Crystal record: Fe3Co2PtNi6 (Pm)

This crystal was built from FePtNi2 (Pm; itself made from PtNi3 by substitution) by replacing 66.7% of the Pt by Co in an ordered pattern.

r2SCAN: meta-GGA DFT (VASP), gave the structure
PBEsol: plane-wave DFT (VASP), relaxed for itself
MACE-MPA-0: machine-learned potential, relaxed for itself

Computing times, on virtual CPUs of a shared Intel Xeon server
Method | k-points | One run
r2SCAN (VASP) | 7×9×4 | 8.5 min on 16 CPUs
PBEsol (VASP) | 7×9×4 | 2.7 min on 12 CPUs
MACE-MPA-0 | n/a | under 1 s on 1 CPU
One run is the wall time to compute the 12-atom cell from scratch, at fixed geometry with those k-points, plus any analysis of its bands, orbitals and charges, which differs between methods.

r2SCAN tends to overstate a metal's moments. The density of states is a broadened average over interpolated bands, and can be 20% or more from the value at the Fermi level itself. The spins were started parallel, and another order may lie lower.

The crystal is monoclinic (Pm). Its primitive cell in POSCAR format:
Fe3Co2PtNi6
1.0
5.1811 0 0.0065
0 3.3941 0
-2.5808 0 7.7607
Fe Ni Co Pt
3 6 2 1
Direct
0.8422 0.5 0.1615
0.6599 0.5 0.8262
0.1646 0.5 0.8338
0.17 0 0.3333
0.3214 0.5 0.1607
0.8333 0 0.6682
0.0147 0.5 0.5087
0.492 0.5 0.5096
0.4989 0 0.999
0.0023 0 0.9983
0.3323 0 0.666
0.6683 0 0.3347

Property | r2SCAN | PBEsol | MACE-MPA-0
Formation energy (eV/atom) | −0.092 | −0.047 | −0.053
Spin moment per atom (μB) | 1.41 | 1.25 | n/a
Volume per atom (Å³) | 11.38 | 11.03 | 11.67
Bulk modulus (GPa) | n/a | n/a | 192
Density of states within 0.4 eV of E_F (states/eV per atom) | 0.80 | 1.08 | n/a

It has no band gap in r2SCAN.

At 0 K, MACE-MPA-0 finds no imaginary vibration in a supercell of 48 atoms. Its r2SCAN energy of mixing from FePtNi2 and FeCoNi2 in the Pm structure is +10 meV/atom.